Relaxed structures: Mg2Ru3O8

In Mg2Ru3O8, every Ru atom was replaced by Ti, Mo or Sn. Each began in the structure of Mg2Ru3O8, and the atoms and the lattice relaxed within its symmetry.

Mg2Ru3O8 (C2/m), spin-polarized, relaxed in r2SCAN (doubtful: two programs disagree under PBEsol):
{"group": "C2/m", "cell": {"a": 10.663, "b": 5.582, "c": 5.075, "beta": 110.33}, "sites": [["Mg", "4i", 0.2333, 0.5, 0.1557], ["O", "4i", 0.1026, 0, 0.425], ["O", "4i", 0.1254, 0.5, 0.4213], ["O", "8j", 0.1169, 0.2395, 0.9051], ["Ru", "2a", 0, 0, 0], ["Ru", "4h", 0, 0.2854, 0.5]]}

Mg2Ru3O8 (C2/m), spin-polarized, relaxed in HSE06:
{"group": "C2/m", "cell": {"a": 10.603, "b": 5.549, "c": 5.092, "beta": 110.12}, "sites": [["Mg", "4i", 0.2328, 0.5, 0.1531], ["O", "4i", 0.1005, 0, 0.4197], ["O", "4i", 0.1241, 0.5, 0.42], ["O", "8j", 0.1155, 0.2393, 0.9024], ["Ru", "2a", 0, 0, 0], ["Ru", "4h", 0, 0.2868, 0.5]]}

Mg2Ti3O8 (C2/m), relaxed in r2SCAN (doubtful: two programs disagree under PBEsol):
{"group": "C2/m", "cell": {"a": 10.331, "b": 5.924, "c": 4.931, "beta": 110.92}, "sites": [["Mg", "4i", 0.2238, 0.5, 0.1516], ["O", "4i", 0.1053, 0.5, 0.4195], ["O", "4i", 0.1077, 0, 0.4169], ["O", "8j", 0.1152, 0.2255, 0.9043], ["Ti", "2a", 0, 0, 0], ["Ti", "4h", 0, 0.2671, 0.5]]}

Mg2Ti3O8 (C2/m), relaxed in PBEsol (doubtful: two programs disagree under PBEsol):
{"group": "C2/m", "cell": {"a": 10.314, "b": 5.912, "c": 4.919, "beta": 110.91}, "sites": [["Mg", "4i", 0.2242, 0.5, 0.1517], ["O", "4i", 0.1054, 0.5, 0.42], ["O", "4i", 0.108, 0, 0.4169], ["O", "8j", 0.1153, 0.2255, 0.9046], ["Ti", "2a", 0, 0, 0], ["Ti", "4h", 0, 0.2669, 0.5]]}

Mg2Ti3O8 (C2/m), relaxed in HSE06:
{"group": "C2/m", "cell": {"a": 10.283, "b": 5.904, "c": 4.928, "beta": 110.08}, "sites": [["Mg", "4i", 0.2229, 0.5, 0.1478], ["O", "4i", 0.1045, 0.5, 0.4171], ["O", "4i", 0.1063, 0, 0.4115], ["O", "8j", 0.1147, 0.2251, 0.8999], ["Ti", "2a", 0, 0, 0], ["Ti", "4h", 0, 0.2664, 0.5]]}

Mg2Mo3O8 (C2/m), unstable to distortion according to a learned potential, relaxed in r2SCAN (doubtful: two programs disagree under PBEsol):
{"group": "C2/m", "cell": {"a": 11.004, "b": 5.64, "c": 4.83, "beta": 108.86}, "sites": [["Mg", "4i", 0.2349, 0.5, 0.1651], ["Mo", "2a", 0, 0, 0], ["Mo", "4h", 0, 0.2761, 0.5], ["O", "4i", 0.1161, 0.5, 0.4009], ["O", "4i", 0.1163, 0, 0.4393], ["O", "8j", 0.1195, 0.2433, 0.916]]}

Mg2Mo3O8 (C2/m), unstable to distortion according to a learned potential, relaxed in PBEsol (doubtful: two programs disagree under PBEsol):
{"group": "C2/m", "cell": {"a": 10.996, "b": 5.618, "c": 4.787, "beta": 108.27}, "sites": [["Mg", "4i", 0.2356, 0.5, 0.1645], ["Mo", "2a", 0, 0, 0], ["Mo", "4h", 0, 0.2728, 0.5], ["O", "4i", 0.1144, 0.5, 0.3981], ["O", "4i", 0.1176, 0, 0.4364], ["O", "8j", 0.1196, 0.2434, 0.9156]]}

Mg2Mo3O8 (C2/m), unstable to distortion according to a learned potential, relaxed in HSE06:
{"group": "C2/m", "cell": {"a": 10.981, "b": 5.611, "c": 4.795, "beta": 108.39}, "sites": [["Mg", "4i", 0.2341, 0.5, 0.1633], ["Mo", "2a", 0, 0, 0], ["Mo", "4h", 0, 0.2721, 0.5], ["O", "4i", 0.1125, 0.5, 0.3963], ["O", "4i", 0.1172, 0, 0.4427], ["O", "8j", 0.1188, 0.2456, 0.9111]]}

Mg2Sn3O8 (C2/m), relaxed in r2SCAN:
{"group": "C2/m", "cell": {"a": 10.018, "b": 6.127, "c": 5.353, "beta": 100.28}, "sites": [["Mg", "4i", 0.2049, 0.5, 0.0774], ["O", "4i", 0.1046, 0, 0.364], ["O", "4i", 0.1055, 0.5, 0.3668], ["O", "8j", 0.124, 0.2271, 0.8625], ["Sn", "2a", 0, 0, 0], ["Sn", "4h", 0, 0.2577, 0.5]]}

Mg2Sn3O8 (C2/m), held on the lattice of Mg2Ru3O8, relaxed in r2SCAN (doubtful: two programs disagree under PBEsol):
{"group": "C2/m", "cell": {"a": 10.662, "b": 5.582, "c": 5.075, "beta": 110.31}, "sites": [["Mg", "4i", 0.225, 0.5, 0.1536], ["O", "4i", 0.1149, 0, 0.4213], ["O", "4i", 0.1173, 0.5, 0.4078], ["O", "8j", 0.1219, 0.2345, 0.9058], ["Sn", "2a", 0, 0, 0], ["Sn", "4h", 0, 0.264, 0.5]]}

Mg2Sn3O8 (C2/m), held on the lattice of Mg2Ru3O8, relaxed in PBEsol (doubtful: two programs disagree under PBEsol):
{"group": "C2/m", "cell": {"a": 10.687, "b": 5.571, "c": 4.962, "beta": 109.27}, "sites": [["Mg", "4i", 0.2276, 0.5, 0.1532], ["O", "4i", 0.1166, 0, 0.4212], ["O", "4i", 0.1185, 0.5, 0.4067], ["O", "8j", 0.1233, 0.2352, 0.9073], ["Sn", "2a", 0, 0, 0], ["Sn", "4h", 0, 0.2648, 0.5]]}

Mg2Sn3O8 (C2/m), held on the lattice of Mg2Ru3O8, relaxed in HSE06:
{"group": "C2/m", "cell": {"a": 10.603, "b": 5.549, "c": 5.091, "beta": 110.11}, "sites": [["Mg", "4i", 0.2242, 0.5, 0.1516], ["O", "4i", 0.1145, 0, 0.4182], ["O", "4i", 0.1166, 0.5, 0.4057], ["O", "8j", 0.1216, 0.2344, 0.9029], ["Sn", "2a", 0, 0, 0], ["Sn", "4h", 0, 0.2633, 0.5]]}
